Computed properties of CdIn4Sn4 (Cm)

This crystal was built from AuIn8 (I4/mmm) by replacing Au by Cd, then replacing 50% of the In by Sn in an ordered pattern.

How was it computed?
Structure relaxed by PBEsol in the program GPAW. Relaxed separately: the machine-learned potential SevenNet-0, r2SCAN (VASP) and OFR2 (VASP).

Computing times, on virtual CPUs of a shared AMD EPYC server
Method | k-points | One run
PBEsol (GPAW) | 7×7×7 | 4.3 min on 8 CPUs
r2SCAN (VASP) | 7×7×7 | not given
OFR2 (VASP) | 7×7×7 | not given
SevenNet-0 | n/a | under 1 s on 1 CPU
One run is the wall time to compute the 9-atom cell from scratch, at fixed geometry with those k-points, plus any analysis of its bands, orbitals and charges, which differs between methods.

OFR2 is an orbital-free form of r2SCAN, made for metals, which takes the density's Laplacian in place of the kinetic energy density. The density of states is a broadened average over interpolated bands, and can be 20% or more from the value at the Fermi level itself.

What does the calculation predict?
Property | Method and value
Formation energy (eV/atom) | PBEsol gives 0.016, SevenNet-0 gives 0.007, r2SCAN gives 0.115, OFR2 gives 0.080
Volume per atom (Å³) | PBEsol gives 25.43, SevenNet-0 gives 27.56, r2SCAN gives 26.52, OFR2 gives 25.64
Density of states within 0.4 eV of E_F (states/eV per atom) | PBEsol gives 0.48, r2SCAN gives 0.47, OFR2 gives 0.49

It has no band gap in PBEsol.

What is known of its stability?
At 0 K, SevenNet-0 finds a vibration that is very soft or unstable.

Where are the atoms?
The crystal is monoclinic (Cm). Its primitive cell in JSON:
{"lattice_angstrom": [[-5.046, 4.9722, 2.3665], [5.046, -4.9722, 2.3665], [4.8623, 4.7915, -2.3665]], "species": ["In", "In", "In", "In", "Sn", "Sn", "Sn", "Sn", "Cd"], "fractional": [[0.3372, 0.3356, 0.6728], [0.3326, 0.6665, 0.9991], [0.9981, 0.6678, 0.6659], [0.3304, 0.001, 0.3314], [0.6605, 0.6634, 0.3239], [0.6657, 0.3341, 0.9998], [0.0027, 0.3329, 0.3355], [0.6727, 0.9993, 0.672], [0.0001, 0.9995, 0.9996]]}